Relaxed structures: LaCuOSe

A uniaxial stress strained LaCuOSe along [100]. Positive strain is tensile. The atoms and the rest of the lattice relaxed, so that the only stress is the imposed one.

LaCuOSe (P4/nmm), -2% uniaxial strain along [100], relaxed in PBEsol (VASP):
{"group": "Pmmn", "origin": 2, "cell": {"a": 3.936, "b": 4.025, "c": 8.737}, "sites": [["Cu", "2a", 0.25, 0.25, 0.5018], ["La", "2b", 0.25, 0.75, 0.1428], ["O", "2a", 0.25, 0.25, 0.0014], ["Se", "2b", 0.25, 0.75, 0.6693]]}

LaCuOSe (P4/nmm), -1% uniaxial strain along [100], relaxed in PBEsol (VASP):
{"group": "Pmmn", "origin": 2, "cell": {"a": 3.976, "b": 4.021, "c": 8.69}, "sites": [["Cu", "2a", 0.25, 0.25, 0.5007], ["La", "2b", 0.25, 0.75, 0.1427], ["O", "2a", 0.25, 0.25, 0.0007], ["Se", "2b", 0.25, 0.75, 0.6692]]}

LaCuOSe (P4/nmm), +1% uniaxial strain along [100], relaxed in PBEsol (VASP):
{"group": "Pmmn", "origin": 2, "cell": {"a": 4.013, "b": 4.057, "c": 8.596}, "sites": [["Cu", "2a", 0.25, 0.25, 0.5006], ["La", "2b", 0.25, 0.75, 0.1424], ["O", "2a", 0.25, 0.25, 0.0006], ["Se", "2b", 0.25, 0.75, 0.6689]]}

LaCuOSe (P4/nmm), +2% uniaxial strain along [100], relaxed in PBEsol (VASP):
{"group": "Pmmn", "origin": 2, "cell": {"a": 4.01, "b": 4.097, "c": 8.549}, "sites": [["Cu", "2a", 0.25, 0.25, 0.5011], ["La", "2b", 0.25, 0.75, 0.1422], ["O", "2a", 0.25, 0.25, 0.0011], ["Se", "2b", 0.25, 0.75, 0.6688]]}

LaCuOSe (P4/nmm), +2% uniaxial strain along [100], other dimensions held, relaxed in PBEsol (VASP):
{"group": "Pmmn", "origin": 2, "cell": {"a": 4.017, "b": 4.097, "c": 8.643}, "sites": [["Cu", "2a", 0.25, 0.25, 0.5009], ["La", "2b", 0.25, 0.75, 0.1411], ["O", "2a", 0.25, 0.25, 0.001], ["Se", "2b", 0.25, 0.75, 0.6681]]}
